Relaxed structures: CoCdSb2S2

In CoCdSb2S2, every Co atom was replaced by Mn or Fe. Each began in the structure of CoCdSb2S2, and the atoms and the lattice relaxed within its symmetry.

CoCdSb2S2 (Pm), relaxed in PBEsol (SIESTA):
{"group": "Pm", "cell": {"a": 5.246, "b": 3.747, "c": 6.276, "beta": 91.26}, "sites": [["Cd", "1b", 0.6887, 0.5, 0.5019], ["Co", "1a", 0.2944, 0, 0.0045], ["S", "1a", 0.4103, 0, 0.6575], ["S", "1b", 0.5393, 0.5, 0.0981], ["Sb", "1a", 0.0803, 0, 0.3503], ["Sb", "1b", 0.9869, 0.5, 0.9031]]}

MnCdSb2S2 (Pm), spin-polarized, relaxed in PBEsol (SIESTA) (doubtful):
{"group": "Pm", "cell": {"a": 5.466, "b": 3.7, "c": 6.412, "beta": 90.94}, "sites": [["Cd", "1b", 0.6951, 0.5, 0.5083], ["Mn", "1a", 0.3049, 0, 0.9981], ["S", "1a", 0.4026, 0, 0.6485], ["S", "1b", 0.5505, 0.5, 0.1068], ["Sb", "1a", 0.0782, 0, 0.3509], ["Sb", "1b", 0.9688, 0.5, 0.9028]]}

FeCdSb2S2 (Pm), relaxed in PBEsol (SIESTA):
{"group": "Pm", "cell": {"a": 5.316, "b": 3.694, "c": 6.25, "beta": 91.68}, "sites": [["Cd", "1b", 0.6942, 0.5, 0.5007], ["Fe", "1a", 0.2955, 0, 0.0018], ["S", "1a", 0.4124, 0, 0.66], ["S", "1b", 0.5349, 0.5, 0.0967], ["Sb", "1a", 0.084, 0, 0.3517], ["Sb", "1b", 0.979, 0.5, 0.9045]]}
